In4BAs5 (I-4)

In4BAs5 was modelled from In4GaP5 (I-4; itself made from InP by substitution) by replacing P by As, then replacing Ga by B.

Structure relaxed by r2SCAN in our DFT code. Relaxed separately: the hybrid HSE06 (VASP) and PBEsol (our DFT code).

Computing times, on virtual CPUs of a shared AMD EPYC server
Method | k-points | One run
r2SCAN (our DFT code) | 5×5×5 | 85 s on 1 CPU
PBEsol (our DFT code) | 5×5×5 | 41 s on 1 CPU
mBEEF (VASP) | 5×5×5 | not given
PBE0 (VASP) | 3×3×3 | not given
HSE06 (VASP) | 3×3×3 | not given
One run is the wall time to compute the 10-atom cell from scratch, at fixed geometry with those k-points, plus any analysis of its bands, orbitals and charges, which differs between methods. Semilocal runs correct the energies, forces and stresses of PBE0 (VASP) and HSE06 (VASP) for a coarse k-mesh, and a single run's time leaves them out.

The HSE06 k-mesh is coarse, which can put its gap about 0.05 eV off.

Property | Method and value
Band gap (eV) | r2SCAN gives 0.47, HSE06 gives 0.85, PBEsol gives 0.09
Formation energy (eV/atom) | r2SCAN gives −0.245, HSE06 gives −0.226, PBEsol gives −0.087
Volume per atom (Å³) | r2SCAN gives 24.73, HSE06 gives 24.59, PBEsol gives 24.39
Bulk modulus (GPa) | PBEsol gives 65

In r2SCAN the gap is direct; the valence edge is mainly As p; the conduction edge is mainly In s and As s. PBE0 typically makes a semiconductor's gap 0.5 eV too wide. The hybrid PBE0 in the program VASP disagrees on the band gap, giving 1.43 eV. The tight-binding model GFN1-xTB has no result, as it relaxes the crystal to another structure.

At 0 K, r2SCAN finds no imaginary vibration at the zone centre.

The crystal is tetragonal (I-4). Its primitive cell in POSCAR format:
In4BAs5
1.0
-4.592 -2.9314 4.592
4.592 -2.9314 -4.592
4.592 2.9314 4.592
As B In
5 1 4
Direct
0.8727 0.6266 0.5931
0.3734 0.9665 0.2461
0.7204 0.1273 0.7539
0.0335 0.2796 0.4069
0.5 0.5 0
0.75 0.25 0.5
0.5352 0.6433 0.6832
0.9601 0.8519 0.3168
0.3567 0.0399 0.8919
0.1481 0.4648 0.1081